Relaxed structures: Tl2Cu2ZrS4

Films of Tl2Cu2ZrS4 with (010) faces were cut to different thicknesses. Each has the bulk's composition, and bare surfaces. Indices refer to the conventional cell of the ordered crystal (C2/m). The in-plane lattice was held at the bulk's, and all atoms relaxed.

Tl2Cu2ZrS4 (C2/m), relaxed in PBEsol:
{"group": "C2/m", "cell": {"a": 13.63, "b": 3.719, "c": 7.564, "beta": 108.34}, "sites": [["Cu", "4i", 0.1784, 0.5, 0.9841], ["S", "4i", 0.0171, 0.5, 0.7747], ["S", "4i", 0.1959, 0, 0.1759], ["Tl", "4i", 0.1388, 0, 0.5685], ["Zr", "2a", 0, 0, 0]]}

The (010) surface of Tl2Cu2ZrS4 (C2/m), 3.7 Å film, relaxed in HSE06:
18
Lattice="13.5585 0.0474 0 -1.862 7.4972 0 0 0 14.8595" pbc="T T F"
S -0.093 2.011 5.766
S 11.788 5.539 5.765
S 3.716 3.522 6.621
S 7.983 4.021 6.623
Cu 1.93 2.103 6.73
Cu 9.765 5.445 6.73
Zr -0.002 0.003 7.059
Tl 8.2 1.038 7.348
Tl 3.496 6.503 7.354
Tl 11.206 2.783 7.512
Tl 0.49 4.768 7.506
Zr 5.849 3.771 7.801
Cu 3.917 1.671 8.129
Cu 7.779 5.873 8.13
S 2.132 0.251 8.238
S 9.561 7.297 8.236
S 5.941 1.763 9.094
S 5.756 5.779 9.095

The (010) surface of Tl2Cu2ZrS4 (C2/m), 3.7 Å film, relaxed in PBEsol:
18
Lattice="13.3463 0.002 0 -1.8574 7.3321 0 0 0 14.8595" pbc="T T F"
S -0.088 2 5.778
S 11.576 5.34 5.777
S 3.632 3.4 6.571
S 7.859 3.933 6.573
Cu 1.859 2.076 6.808
Cu 9.629 5.262 6.807
Zr -0.001 0.003 7.092
Tl 8.091 0.959 7.322
Tl 3.398 6.372 7.325
Tl 10.999 2.712 7.537
Tl 0.488 4.628 7.534
Zr 5.745 3.666 7.767
Cu 3.884 1.593 8.051
Cu 7.604 5.74 8.052
S 2.111 0.269 8.289
S 9.374 7.07 8.287
S 5.832 1.669 9.082
S 5.657 5.663 9.082

The (010) surface of Tl2Cu2ZrS4 (C2/m), 3.7 Å film, relaxed in r2SCAN:
18
Lattice="13.5363 0.0214 0 -1.8732 7.4629 0 0 0 14.8595" pbc="T T F"
S -0.085 2.019 5.814
S 11.747 5.47 5.814
S 3.678 3.471 6.579
S 7.987 4.012 6.58
Cu 1.908 2.093 6.787
Cu 9.754 5.394 6.787
Zr -0.001 0.002 7.119
Tl 8.222 0.96 7.292
Tl 3.441 6.522 7.295
Tl 11.145 2.805 7.568
Tl 0.517 4.684 7.564
Zr 5.832 3.741 7.741
Cu 3.923 1.65 8.072
Cu 7.74 5.834 8.073
S 2.152 0.272 8.281
S 9.507 7.216 8.279
S 5.916 1.725 9.045
S 5.747 5.757 9.046

The (010) surface of Tl2Cu2ZrS4 (C2/m), 5.6 Å film, relaxed in HSE06:
27
Lattice="13.5585 0.0474 0 -1.862 7.4972 0 0 0 16.7182" pbc="T T F"
Tl 11.91 0.76 4.837
S 7.422 5.278 5.566
Tl 0.567 5.264 5.813
S 3.457 3.529 5.968
S 11.248 6.16 6.238
Zr 5.644 4.244 6.748
Cu 1.832 2.074 6.815
S -0.381 2.219 7.014
Cu 8.878 6.209 6.979
Cu 4.201 1.776 7.402
Tl 10.41 3.598 7.456
S 2.633 0.104 7.826
S 6.392 2.151 7.821
Zr -0.001 0.001 8.359
S 5.303 5.396 8.898
S 9.062 7.442 8.892
Tl 1.286 3.948 9.262
Cu 7.494 5.77 9.316
Cu 2.818 1.337 9.739
S 12.076 5.328 9.704
Cu 9.864 5.472 9.903
Zr 6.051 3.302 9.971
S 0.447 1.386 10.48
S 8.239 4.017 10.75
Tl 11.129 2.283 10.905
S 4.273 2.269 11.153
Tl -0.215 6.786 11.881

The (010) surface of Tl2Cu2ZrS4 (C2/m), 5.6 Å film, relaxed in PBEsol:
27
Lattice="13.3463 0.002 0 -1.8574 7.3321 0 0 0 16.7182" pbc="T T F"
Tl 11.327 0.699 5.129
S 7.399 5.132 5.619
Tl 0.483 4.991 5.884
S 3.349 3.435 6.048
S 11.045 5.979 6.221
Zr 5.562 4.141 6.772
Cu 1.781 2.017 6.948
S -0.395 2.232 7.063
Cu 8.845 5.974 7.069
Cu 4.127 1.758 7.478
Tl 10.172 3.443 7.486
S 2.629 0.061 7.817
S 6.29 2.033 7.824
Zr -0.001 0.001 8.359
S 5.198 5.303 8.894
S 8.858 7.275 8.901
Tl 1.316 3.893 9.232
Cu 7.361 5.578 9.24
Cu 2.643 1.362 9.649
S 11.883 5.104 9.655
Cu 9.707 5.319 9.77
Zr 5.926 3.195 9.946
S 0.443 1.357 10.497
S 8.138 3.901 10.671
Tl 11.005 2.345 10.834
S 4.088 2.204 11.099
Tl 0.161 6.637 11.589

The (010) surface of Tl2Cu2ZrS4 (C2/m), 5.6 Å film, relaxed in r2SCAN:
27
Lattice="13.5363 0.0214 0 -1.8732 7.4629 0 0 0 16.7182" pbc="T T F"
Tl 11.576 0.741 5.045
S 7.465 5.223 5.595
Tl 0.475 5.125 5.831
S 3.417 3.494 6.016
S 11.184 6.113 6.22
Zr 5.633 4.211 6.753
Cu 1.822 2.058 6.903
S -0.368 2.25 7.044
Cu 8.911 6.117 7.026
Cu 4.17 1.784 7.447
Tl 10.303 3.538 7.466
S 2.653 0.087 7.829
S 6.35 2.093 7.826
Zr -0.001 0.001 8.359
S 5.312 5.394 8.893
S 9.009 7.399 8.889
Tl 1.359 3.948 9.252
Cu 7.492 5.702 9.271
Cu 2.751 1.369 9.693
S 12.03 5.236 9.674
Cu 9.84 5.428 9.816
Zr 6.029 3.275 9.965
S 0.478 1.373 10.498
S 8.245 3.992 10.702
Tl 11.187 2.361 10.887
S 4.197 2.263 11.123
Tl 0.086 6.745 11.673

The (010) surface of Tl2Cu2ZrS4 (C2/m), 7.4 Å film, relaxed in HSE06:
36
Lattice="13.5585 0.0474 0 -1.862 7.4972 0 0 0 18.5768" pbc="T T F"
S 3.777 3.089 5.987
S 7.925 4.449 5.985
Tl 4.773 0.22 6.249
Tl 6.934 7.319 6.236
S -0.169 1.875 6.365
S 11.87 5.666 6.367
Cu 2.038 1.823 6.739
Cu 9.662 5.714 6.74
Zr 5.851 3.772 7.049
Tl 10.901 3.055 7.733
Tl 0.807 4.488 7.717
Zr -1.86 7.496 7.88
S 2.586 0.184 8.289
S 9.112 7.359 8.284
S 6.207 1.916 8.532
Cu 3.908 2.142 8.536
Cu 7.787 5.404 8.539
S 5.489 5.631 8.526
Cu 1.939 1.632 10.041
S -0.361 1.858 10.045
Cu 9.757 5.914 10.038
S 12.054 5.688 10.051
S 3.261 3.59 10.288
S 8.432 3.96 10.293
Zr 5.845 3.776 10.697
Tl 8.505 0.767 10.844
Tl 3.178 6.783 10.86
Zr 13.554 0.05 11.528
Cu 3.809 1.951 11.837
Cu 7.881 5.605 11.837
S 6.016 1.899 12.212
S 5.673 5.653 12.209
Tl 1.074 3.555 12.328
Tl 10.609 4 12.34
S 2.069 0.686 12.59
S 9.618 6.87 12.592

The (010) surface of Tl2Cu2ZrS4 (C2/m), 7.4 Å film, relaxed in PBEsol:
36
Lattice="13.3463 0.002 0 -1.8574 7.3321 0 0 0 18.5768" pbc="T T F"
S 7.831 4.335 6.032
S 3.656 2.995 6.061
Tl 4.727 0.149 6.335
Tl 6.771 7.166 6.312
S -0.15 1.856 6.408
S 11.626 5.463 6.415
Cu 2.005 1.738 6.862
Cu 9.467 5.587 6.87
Zr 5.75 3.663 7.075
Tl 10.687 2.999 7.823
Tl 0.783 4.318 7.844
Zr 11.487 7.329 7.95
S 2.575 0.122 8.358
S 8.912 7.212 8.36
S 6.115 1.79 8.548
S 5.368 5.545 8.533
Cu 3.863 2.073 8.571
Cu 7.61 5.281 8.593
Cu 1.88 1.596 10.006
S -0.372 1.879 10.029
S 11.864 5.459 10.044
Cu 9.622 5.722 9.983
S 3.168 3.547 10.218
S 8.32 3.791 10.216
Zr 5.745 3.674 10.627
Tl 3.103 6.684 10.733
Tl 8.402 0.673 10.753
Zr 13.34 0.008 11.502
Cu 3.738 1.931 11.715
Cu 7.765 5.416 11.707
S 5.893 1.813 12.169
Tl 1.016 3.52 12.241
S 5.606 5.54 12.162
Tl 10.461 3.838 12.265
S 2.087 0.674 12.515
S 9.401 6.668 12.544

The (010) surface of Tl2Cu2ZrS4 (C2/m), 7.4 Å film, relaxed in r2SCAN:
36
Lattice="13.5363 0.0214 0 -1.8732 7.4629 0 0 0 18.5768" pbc="T T F"
S 3.736 3.075 5.999
S 7.928 4.403 5.995
Tl 4.762 0.17 6.27
Tl 6.91 7.304 6.256
S -0.118 1.882 6.363
S 11.781 5.594 6.365
Cu 2.063 1.808 6.807
Cu 9.599 5.669 6.809
Zr 5.832 3.74 7.048
Tl 10.849 3.053 7.78
Tl 0.816 4.425 7.774
Zr -1.872 7.459 7.883
S 2.59 0.167 8.32
S 9.076 7.316 8.318
S 6.179 1.859 8.528
S 5.482 5.625 8.524
Cu 3.914 2.094 8.574
Cu 7.745 5.398 8.578
Cu 1.916 1.65 10.002
S -0.348 1.885 10.049
Cu 9.748 5.831 9.999
S 12.012 5.604 10.053
S 3.241 3.577 10.256
S 8.418 3.913 10.259
Zr 5.829 3.748 10.694
Tl 8.517 0.712 10.796
Tl 3.141 6.783 10.802
Zr -0.002 0.004 11.529
Cu 3.767 1.936 11.77
Cu 7.894 5.56 11.768
S 5.949 1.862 12.214
S 5.712 5.635 12.212
Tl 1.068 3.574 12.307
Tl 10.583 3.925 12.321
S 2.094 0.67 12.578
S 9.565 6.826 12.581
